Relaxed structures: PtIn2

Shear strain was applied to PtIn2 between [110] and [001]. The strain is the decrease of the right angle between them, in hundredths of a radian. Only the atoms relaxed in the strained cells.

PtIn2 (Fm-3m), +1.5% shear strain between [110] and [001], relaxed in r2SCAN (our DFT code):
{"group": "C2/m", "cell": {"a": 7.79, "b": 4.53, "c": 4.53, "beta": 124.69}, "sites": [["In", "4i", 0.2499, 0.5, 0.2528], ["Pt", "2a", 0, 0, 0]]}

PtIn2 (Fm-3m), +1.5% shear strain between [110] and [001], relaxed in PBEsol (our DFT code):
{"group": "C2/m", "cell": {"a": 7.751, "b": 4.507, "c": 4.507, "beta": 124.69}, "sites": [["In", "4i", 0.2499, 0.5, 0.2529], ["Pt", "2a", 0, 0, 0]]}

PtIn2 (Fm-3m), +1.5% shear strain between [110] and [001], relaxed in LDA (VASP):
{"group": "C2/m", "cell": {"a": 7.693, "b": 4.473, "c": 4.473, "beta": 124.69}, "sites": [["In", "4i", 0.2499, 0.5, 0.253], ["Pt", "2a", 0, 0, 0]]}

PtIn2 (Fm-3m), +1.5% shear strain between [110] and [001], relaxed in N12 (VASP):
{"group": "C2/m", "cell": {"a": 7.77, "b": 4.518, "c": 4.518, "beta": 124.69}, "sites": [["In", "4i", 0.2499, 0.5, 0.2526], ["Pt", "2a", 0, 0, 0]]}

PtIn2 (Fm-3m), +1.5% shear strain between [110] and [001], relaxed in r2SCAN+SOC (our DFT code):
{"group": "C2/m", "cell": {"a": 7.782, "b": 4.525, "c": 4.525, "beta": 124.69}, "sites": [["In", "4i", 0.2499, 0.5, 0.2528], ["Pt", "2a", 0, 0, 0]]}

PtIn2 (Fm-3m), +1.5% shear strain between [110] and [001], relaxed in HSE06 (our DFT code):
{"group": "C2/m", "cell": {"a": 7.789, "b": 4.529, "c": 4.529, "beta": 124.69}, "sites": [["In", "4i", 0.2499, 0.5, 0.2522], ["Pt", "2a", 0, 0, 0]]}

PtIn2 (Fm-3m), +1.5% shear strain between [110] and [001], relaxed in HSEsol (our DFT code):
{"group": "C2/m", "cell": {"a": 7.711, "b": 4.484, "c": 4.484, "beta": 124.69}, "sites": [["In", "4i", 0.2499, 0.5, 0.2522], ["Pt", "2a", 0, 0, 0]]}

PtIn2 (Fm-3m), +3% shear strain between [110] and [001], relaxed in r2SCAN (our DFT code):
{"group": "C2/m", "cell": {"a": 7.735, "b": 4.53, "c": 4.53, "beta": 124.11}, "sites": [["In", "4i", 0.2496, 0.5, 0.2555], ["Pt", "2a", 0, 0, 0]]}

PtIn2 (Fm-3m), +3% shear strain between [110] and [001], relaxed in PBEsol (our DFT code):
{"group": "C2/m", "cell": {"a": 7.696, "b": 4.507, "c": 4.508, "beta": 124.11}, "sites": [["In", "4i", 0.2497, 0.5, 0.2556], ["Pt", "2a", 0, 0, 0]]}

PtIn2 (Fm-3m), +3% shear strain between [110] and [001], relaxed in LDA (VASP):
{"group": "C2/m", "cell": {"a": 7.638, "b": 4.473, "c": 4.474, "beta": 124.11}, "sites": [["In", "4i", 0.2497, 0.5, 0.2559], ["Pt", "2a", 0, 0, 0]]}

PtIn2 (Fm-3m), +3% shear strain between [110] and [001], relaxed in N12 (VASP):
{"group": "C2/m", "cell": {"a": 7.715, "b": 4.518, "c": 4.518, "beta": 124.11}, "sites": [["In", "4i", 0.2497, 0.5, 0.2552], ["Pt", "2a", 0, 0, 0]]}

PtIn2 (Fm-3m), +3% shear strain between [110] and [001], relaxed in r2SCAN+SOC (our DFT code):
{"group": "C2/m", "cell": {"a": 7.726, "b": 4.525, "c": 4.525, "beta": 124.11}, "sites": [["In", "4i", 0.2497, 0.5, 0.2555], ["Pt", "2a", 0, 0, 0]]}

PtIn2 (Fm-3m), +3% shear strain between [110] and [001], relaxed in HSE06 (our DFT code):
{"group": "C2/m", "cell": {"a": 7.734, "b": 4.529, "c": 4.53, "beta": 124.11}, "sites": [["In", "4i", 0.2497, 0.5, 0.2545], ["Pt", "2a", 0, 0, 0]]}

PtIn2 (Fm-3m), +3% shear strain between [110] and [001], relaxed in HSEsol (our DFT code):
{"group": "C2/m", "cell": {"a": 7.656, "b": 4.484, "c": 4.484, "beta": 124.11}, "sites": [["In", "4i", 0.2497, 0.5, 0.2546], ["Pt", "2a", 0, 0, 0]]}

PtIn2 (Fm-3m), +4.5% shear strain between [110] and [001], relaxed in r2SCAN (our DFT code):
{"group": "C2/m", "cell": {"a": 7.68, "b": 4.53, "c": 4.531, "beta": 123.54}, "sites": [["In", "4i", 0.2494, 0.5, 0.2581], ["Pt", "2a", 0, 0, 0]]}

PtIn2 (Fm-3m), +4.5% shear strain between [110] and [001], relaxed in PBEsol (our DFT code):
{"group": "C2/m", "cell": {"a": 7.641, "b": 4.507, "c": 4.508, "beta": 123.54}, "sites": [["In", "4i", 0.2494, 0.5, 0.2582], ["Pt", "2a", 0, 0, 0]]}

PtIn2 (Fm-3m), +4.5% shear strain between [110] and [001], relaxed in LDA (VASP):
{"group": "C2/m", "cell": {"a": 7.584, "b": 4.473, "c": 4.474, "beta": 123.54}, "sites": [["In", "4i", 0.2494, 0.5, 0.2586], ["Pt", "2a", 0, 0, 0]]}

PtIn2 (Fm-3m), +4.5% shear strain between [110] and [001], relaxed in N12 (VASP):
{"group": "C2/m", "cell": {"a": 7.659, "b": 4.518, "c": 4.519, "beta": 123.54}, "sites": [["In", "4i", 0.2495, 0.5, 0.2576], ["Pt", "2a", 0, 0, 0]]}

PtIn2 (Fm-3m), +4.5% shear strain between [110] and [001], relaxed in r2SCAN+SOC (our DFT code):
{"group": "C2/m", "cell": {"a": 7.671, "b": 4.525, "c": 4.526, "beta": 123.54}, "sites": [["In", "4i", 0.2494, 0.5, 0.2581], ["Pt", "2a", 0, 0, 0]]}

PtIn2 (Fm-3m), +4.5% shear strain between [110] and [001], relaxed in HSE06 (our DFT code):
{"group": "C2/m", "cell": {"a": 7.678, "b": 4.529, "c": 4.53, "beta": 123.54}, "sites": [["In", "4i", 0.2496, 0.5, 0.2572], ["Pt", "2a", 0, 0, 0]]}

PtIn2 (Fm-3m), +4.5% shear strain between [110] and [001], relaxed in HSEsol (our DFT code):
{"group": "C2/m", "cell": {"a": 7.602, "b": 4.484, "c": 4.485, "beta": 123.54}, "sites": [["In", "4i", 0.2495, 0.5, 0.2574], ["Pt", "2a", 0, 0, 0]]}
